Relaxed structures: ScNi6Ge4

In ScNi6Ge4, one Ge atom in 12 (9-fold site) was replaced by Si or Ga. All runs used one cell of 33 atoms, in which the atoms and the lattice relaxed.

ScNi6Ge4 (P-6m2), relaxed in r2SCAN:
{"group": "P-6m2", "cell": {"a": 6.745, "c": 3.642}, "sites": [["Ge", "1c", "1/3", "2/3", 0], ["Ge", "3k", 0.3751, 0.1875, 0.5], ["Ni", "3j", 0.5365, 0.073, 0], ["Ni", "3k", 0.2036, 0.4072, 0.5], ["Sc", "1a", 0, 0, 0]]}

ScNi6Ge4 (P-6m2), relaxed in PBEsol:
{"group": "P-6m2", "cell": {"a": 6.723, "c": 3.625}, "sites": [["Ge", "1c", "1/3", "2/3", 0], ["Ge", "3k", 0.3753, 0.1877, 0.5], ["Ni", "3j", 0.5365, 0.0729, 0], ["Ni", "3k", 0.2037, 0.4074, 0.5], ["Sc", "1a", 0, 0, 0]]}

Si substituting for Ge (9-fold site) in ScNi6Ge4 (P-6m2), 1 in 12, relaxed in r2SCAN:
{"group": "R32", "cell": {"a": 11.653, "c": 10.899}, "sites": [["Ge", "6c", 0, 0, 0.3321], ["Ge", "9e", 0, 0.4793, 0.5], ["Ge", "18f", 0.0005, 0.4794, 0.8333], ["Ni", "9d", 0, 0.1993, 0], ["Ni", "9e", 0, 0.8704, 0.5], ["Ni", "18f", 0.0002, 0.8722, 0.8378], ["Ni", "18f", 0.0005, 0.2035, 0.6668], ["Sc", "9d", 0, 0.6668, 0], ["Si", "3a", 0, 0, 0]]}

Si substituting for Ge (9-fold site) in ScNi6Ge4 (P-6m2), 1 in 12, relaxed in PBEsol:
{"group": "R32", "cell": {"a": 11.617, "c": 10.849}, "sites": [["Ge", "6c", 0, 0, 0.3321], ["Ge", "9e", 0, 0.4792, 0.5], ["Ge", "18f", 0.0005, 0.4793, 0.8332], ["Ni", "9d", 0, 0.1995, 0], ["Ni", "9e", 0, 0.8705, 0.5], ["Ni", "18f", 0.0002, 0.8721, 0.8376], ["Ni", "18f", 0.0004, 0.2034, 0.6668], ["Sc", "9d", 0, 0.6666, 0], ["Si", "3a", 0, 0, 0]]}

Ga substituting for Ge (9-fold site) in ScNi6Ge4 (P-6m2), 1 in 12, relaxed in r2SCAN:
{"group": "R32", "cell": {"a": 11.688, "c": 10.915}, "sites": [["Ga", "3b", 0, 0, 0.5], ["Ge", "6c", 0, 0, 0.1665], ["Ge", "9d", 0, 0.4784, 0], ["Ge", "18f", 0.0003, 0.4792, 0.3333], ["Ni", "9d", 0, 0.8702, 0], ["Ni", "9e", 0, 0.2051, 0.5], ["Ni", "18f", 0.0003, 0.87, 0.3317], ["Ni", "18f", 0.0006, 0.2032, 0.8334], ["Sc", "9e", 0, 0.668, 0.5]]}

Ga substituting for Ge (9-fold site) in ScNi6Ge4 (P-6m2), 1 in 12, relaxed in PBEsol:
{"group": "R32", "cell": {"a": 11.654, "c": 10.858}, "sites": [["Ga", "3a", 0, 0, 0], ["Ge", "6c", 0, 0, 0.3335], ["Ge", "9e", 0, 0.4784, 0.5], ["Ge", "18f", 0.0002, 0.479, 0.8332], ["Ni", "9d", 0, 0.2049, 0], ["Ni", "9e", 0, 0.8702, 0.5], ["Ni", "18f", 0.0003, 0.87, 0.8317], ["Ni", "18f", 0.0005, 0.2032, 0.3334], ["Sc", "9d", 0, 0.6677, 0]]}
